Relaxed structures: Sc2Sb2S3Te3

Sheets with different numbers of (100) layers were taken from layered Sc2Sb2S3Te3, stacked as in the bulk. Indices refer to the conventional cell of the ordered crystal (Cm). Each sheet stands free in vacuum, and its atoms and in-plane lattice relaxed.

Sc2Sb2S3Te3 (Cm), relaxed in PBE+D3(BJ) (VASP):
{"group": "Cm", "cell": {"a": 19.261, "b": 3.988, "c": 6.899, "beta": 96.89}, "sites": [["S", "2a", 0.1635, 0.5, 0.8867], ["S", "2a", 0.3231, 0.5, 0.6112], ["S", "2a", 0.3239, 0, 0.104], ["Sb", "2a", 0.3927, 0.5, 0.3], ["Sb", "2a", 0.3932, 0, 0.7959], ["Sc", "2a", 0.1037, 0.5, 0.1869], ["Sc", "2a", 0.1058, 0, 0.7162], ["Te", "2a", 0.0028, 0, 0.0034], ["Te", "2a", 0.0063, 0.5, 0.4997], ["Te", "2a", 0.1849, 0, 0.3959]]}

A sheet of Sc2Sb2S3Te3 (Cm), 1 layer, relaxed in PBE+D3(BJ) (VASP):
10
Lattice="6.9001 0 0 0 3.9942 0 0 0 19.9128" pbc="T T F"
Te 4.597 0 6.467
S 1.162 1.997 6.945
Sc 2.223 0 8.007
Sc 5.833 1.997 8.035
Te 3.462 1.997 9.931
Te 6.891 0 9.997
Sb 4.579 0 12.072
Sb 1.158 1.997 12.091
S 2.299 0 13.435
S 5.746 1.997 13.399

A sheet of Sc2Sb2S3Te3 (Cm), 2 layers, relaxed in PBE+D3(BJ) (VASP):
20
Lattice="6.903 0 0 0 3.9928 0 0 0 29.6518" pbc="T T F"
Te 4.59 0 6.538
S 1.164 1.996 7.022
Sc 2.222 0 8.087
Sc 5.831 1.996 8.102
Te 3.47 1.996 10.011
Te 6.88 0 10.063
Sb 1.153 1.996 12.143
Sb 4.587 0 12.159
S 2.271 0 13.487
S 5.775 1.996 13.479
Te 3.443 1.996 16.175
S 6.897 0 16.585
Sc 4.689 0 17.724
Sc 1.043 1.996 17.665
Te 2.295 0 19.586
Te 5.739 1.996 19.667
Sb 3.416 1.996 21.731
Sb 0.005 0 21.762
S 4.585 0 23.058
S 1.145 1.996 23.103
